Relaxed structures: Ca3Pd2Au

One point defect at a time was put into Ca3Pd2Au: Au vacancy; C interstitial. The perfect cell has 24 atoms. Its lattice was held, and the atoms relaxed.

Ca3Pd2Au (Cmmm), relaxed in PBEsol:
{"group": "Cmmm", "cell": {"a": 4.941, "b": 14.789, "c": 3.537}, "sites": [["Au", "2c", 0, 0.5, 0.5], ["Ca", "2a", 0, 0, 0], ["Ca", "4i", 0, 0.3302, 0], ["Pd", "4j", 0, 0.1667, 0.5]]}

A neutral Au vacancy in Ca3Pd2Au (Cmmm), 24-atom cell, relaxed in r2SCAN:
{"group": "C2/m", "cell": {"a": 8.716, "b": 14.945, "c": 8.716, "beta": 110.08}, "sites": [["Au", "2d", 0, 0.5, 0.5], ["Au", "4i", 0.2497, 0, 0.75], ["Ca", "4i", 0.1248, 0, 0.3734], ["Ca", "4i", 0.1261, 0.5, 0.8753], ["Ca", "8j", 0.1246, 0.1698, 0.8755], ["Ca", "8j", 0.1251, 0.3307, 0.3749], ["Pd", "4g", 0, 0.3333, 0], ["Pd", "4h", 0, 0.1667, 0.5], ["Pd", "8j", 0.2482, 0.3315, 0.7487]]}

A neutral Au vacancy in Ca3Pd2Au (Cmmm), 24-atom cell, relaxed in PBEsol:
{"group": "C2/m", "cell": {"a": 8.628, "b": 14.789, "c": 8.628, "beta": 110.13}, "sites": [["Au", "2d", 0, 0.5, 0.5], ["Au", "4i", 0.2491, 0.5, 0.2518], ["Ca", "4i", 0.1244, 0, 0.3724], ["Ca", "4i", 0.1266, 0.5, 0.8758], ["Ca", "8j", 0.1245, 0.1696, 0.8755], ["Ca", "8j", 0.125, 0.3305, 0.3751], ["Pd", "4g", 0, 0.3334, 0], ["Pd", "4h", 0, 0.1659, 0.5], ["Pd", "8j", 0.2473, 0.3311, 0.7483]]}

A neutral C interstitial in Ca3Pd2Au (Cmmm), 24-atom cell, relaxed in r2SCAN:
25
Lattice="2.4969 -7.4725 3.5715 2.4969 7.4725 3.5715 -4.9939 0 7.143" pbc="T T T"
Ca 0.002 -0.045 0.07
Ca 2.503 -2.494 3.633
Ca 0 -0.028 3.643
C 0 2.461 3.643
Ca 2.517 2.546 3.622
Pd 2.477 -4.982 5.227
Pd -0.03 -2.482 5.413
Au 2.523 0 5.444
Pd 2.527 4.99 5.444
Au -2.522 -0.036 5.467
Pd 0.02 2.49 5.63
Ca -0.02 -4.926 7.235
Ca -2.497 -2.571 7.214
Ca 2.497 -2.52 7.214
Ca -0.002 -0.045 7.215
Ca -2.497 2.538 7.214
Ca 2.497 2.548 7.214
Ca -0.006 4.979 7.225
Pd 0.017 2.486 8.886
Pd -2.469 5.019 8.948
Au -2.472 -0.036 8.962
Au 2.471 0 8.985
Pd -2.514 -4.986 9.114
Pd -0.028 -2.453 9.052
Ca 0 0.035 10.786

A neutral C interstitial in Ca3Pd2Au (Cmmm), 24-atom cell, relaxed in PBEsol:
25
Lattice="2.4705 -7.3946 3.5365 2.4705 7.3946 3.5365 -4.9411 0 7.073" pbc="T T T"
Ca 0.001 -0.052 0.067
Ca 2.476 -2.461 3.599
Ca 0 -0.037 3.607
C 0 2.432 3.607
Ca 2.5 2.521 3.583
Pd 2.449 -4.935 5.179
Pd -0.028 -2.464 5.361
Au -2.491 -0.03 5.417
Au 2.492 0.014 5.391
Pd 2.499 4.931 5.39
Pd 0.021 2.459 5.572
Ca -2.471 -2.544 7.144
Ca 2.471 -2.487 7.144
Ca -0.001 -0.052 7.147
Ca -2.471 2.512 7.144
Ca 2.471 2.525 7.144
Ca -0.029 -4.874 7.168
Ca -0.005 4.933 7.152
Pd 0.018 2.457 8.791
Au -2.45 -0.03 8.871
Au 2.449 0.014 8.896
Pd -2.444 4.964 8.858
Pd -2.489 -4.937 9.033
Pd -0.026 -2.43 8.966
Ca 0 0.034 10.68
